Relaxed structures: CrSi2

Films of CrSi2 were cut with (001) or (010) faces. Each has the bulk's composition, and bare surfaces. The in-plane lattice was held at the bulk's, and all atoms relaxed.

The (001) surface of CrSi2 (Fddd), 10.5 Å film, spin-polarized, relaxed in r2SCAN (VASP):
15
Lattice="4.3496 0 0 -2.1748 3.7957 0 0 0 21.3947" pbc="T T F"
Si 1.043 0.615 6.421
Si 1.132 3.181 6.421
Cr -1.087 1.898 6.561
Cr 0 0 8.6
Si 2.158 1.256 8.596
Si 0.017 2.54 8.596
Si 3.262 0.634 10.697
Cr 1.087 1.898 10.697
Si -1.087 3.162 10.697
Cr 2.175 0 12.795
Si 0.017 1.256 12.799
Si 2.158 2.54 12.799
Cr -1.087 1.898 14.834
Si 1.132 0.615 14.973
Si 1.043 3.181 14.973

The (001) surface of CrSi2 (Fddd), 10.5 Å film, spin-polarized, relaxed in PBEsol (VASP):
15
Lattice="4.3573 0 0 -2.1787 3.798 0 0 0 21.3947" pbc="T T F"
Si 1.044 0.616 6.42
Si 1.135 3.182 6.42
Cr -1.089 1.899 6.628
Cr 0 0 8.629
Si 2.161 1.25 8.597
Si 0.017 2.548 8.597
Si 3.268 0.642 10.697
Cr 1.089 1.899 10.697
Si -1.089 3.156 10.697
Cr 2.179 0 12.766
Si 0.017 1.25 12.798
Si 2.161 2.548 12.798
Cr -1.089 1.899 14.767
Si 1.135 0.616 14.975
Si 1.044 3.182 14.975

The (010) surface of CrSi2 (Fddd), 9.5 Å film, spin-polarized, relaxed in r2SCAN (VASP):
15
Lattice="4.7353 0.0074 0 -2.0038 3.8606 0 0 0 21.8476" pbc="T T F"
Si 0 0 6.447
Cr 2.368 0.004 7.134
Si -1.002 1.93 7.707
Si 1.366 1.934 8.05
Cr 0 0 9.021
Si 2.368 0.004 9.658
Si -1.002 1.93 10.244
Cr 1.366 1.934 10.924
Si 0 0 11.604
Si 2.368 0.004 12.19
Cr -1.002 1.93 12.827
Si 1.366 1.934 13.798
Si 0 0 14.141
Cr 2.368 0.004 14.713
Si -1.002 1.93 15.401

The (010) surface of CrSi2 (Fddd), 9.5 Å film, spin-polarized, relaxed in PBEsol (VASP):
15
Lattice="4.7295 0.0001 0 -2.0073 3.8674 0 0 0 21.8476" pbc="T T F"
Si 0 0 6.472
Cr 2.365 0 7.186
Si -1.004 1.934 7.713
Si 1.361 1.934 8.126
Cr 0 0 9.032
Si 2.365 0 9.654
Si -1.004 1.934 10.255
Cr 1.361 1.934 10.924
Si 0 0 11.592
Si 2.365 0 12.194
Cr -1.004 1.934 12.816
Si 1.361 1.934 13.722
Si 0 0 14.134
Cr 2.365 0 14.662
Si -1.004 1.934 15.375
